TlAlPAs (P3m1)

TlAlPAs was derived from InAlPAs (P3m1; itself made from InP by substitution) by replacing In by Tl.

Method
We optimised the atoms and lattice with plane-wave PBE in GPAW, keeping the symmetry. We then ran the hybrid r2SCAN0 (VASP) and LAK (VASP) on the result. For comparison we relaxed it with the machine-learned potential PET-OMAD-S.

Computing times, on virtual CPUs of a shared server
Method | k-points | One run
PBE (GPAW) | 11×11×3 | 3.6 min on 2 CPUs
LAK (VASP) | 11×11×3 | not given
r2SCAN0 (VASP) | 6×6×2 | not given
PET-OMAD-S | n/a | under 1 s on 1 CPU
One run is the wall time to compute the 8-atom cell from scratch, at fixed geometry with those k-points, plus any analysis of its bands, orbitals and charges, which differs between methods.

Spin-orbit coupling is left out of the properties listed below, though the crystal holds Tl. The formation energy's elemental references include orthorhombic P.

Structure
The crystal is trigonal (P3m1). Its primitive cell in POSCAR format:
TlAlPAs
1.0
4.1591 0 0
-2.0795 3.6019 0
0 0 13.7589
Al P As Tl
2 2 2 2
Direct
0 0 0.2502
0 0 0.7484
0 0 0.4236
0.6667 0.3333 0.2012
0 0 0.9287
0.6667 0.3333 0.6929
0.6667 0.3333 0.0101
0.6667 0.3333 0.4948

Stability
At 0 K, PET-OMAD-S finds a vibration that is very soft or unstable.

Properties
Band gap (eV): PBE gives 0.00, r2SCAN0 gives 1.00, LAK gives 0.16
Formation energy (eV/atom): PBE gives −0.147, PET-OMAD-S gives −0.101
Volume per atom (Å³): PBE gives 25.76, PET-OMAD-S gives 24.89
Bulk modulus (GPa): PET-OMAD-S gives 59

It has no band gap in PBE.